Relaxed structures: Y2C2IBr

In a sheet of Y2C2IBr, every Y atom was replaced by Sc, La or Bi. Each began in the structure of Y2C2IBr, and the atoms and the in-plane lattice relaxed within its symmetry.

A sheet of Y2C2IBr, relaxed in PBE (VASP):
6
Lattice="-3.855 0 0 1.9275 -3.5946 0 0 0 19.8039" pbc="T T F"
I 0 -1.49 6.501
Y -1.928 -2.655 8.621
C -1.928 -0.576 9.686
C 0 -3.033 10.375
Y 0 -0.955 11.439
Br -1.928 -2.074 13.299

A sheet of Sc2C2IBr, relaxed in PBE (VASP):
6
Lattice="-3.656 0 0 1.828 -3.4348 0 0 0 19.4686" pbc="T T F"
I 0 -1.423 6.546
Sc -1.828 -2.531 8.565
C -1.828 -0.581 9.516
C 0 -2.873 10.189
Sc 0 -0.932 11.154
Br -1.828 -1.965 12.932

A sheet of La2C2IBr, relaxed in PBE (VASP):
6
Lattice="-4.1349 0 0 2.0675 -3.7955 0 0 0 19.9186" pbc="T T F"
I 0 -1.551 6.384
La -2.067 -2.793 8.581
C -2.067 -0.587 9.785
C 0 -3.217 10.411
La 0 -1.009 11.608
Br -2.067 -2.229 13.517

A sheet of Sc2C2IBr, held on the lattice of Y2C2IBr, relaxed in PBE (VASP):
6
Lattice="-3.8553 0 0 1.9276 -3.5955 0 0 0 19.8039" pbc="T T F"
I 0 -1.432 6.838
Sc -1.928 -2.588 8.805
C -1.928 -0.611 9.742
C 0 -3.008 10.3
Sc 0 -1.046 11.254
Br -1.928 -2.102 12.983
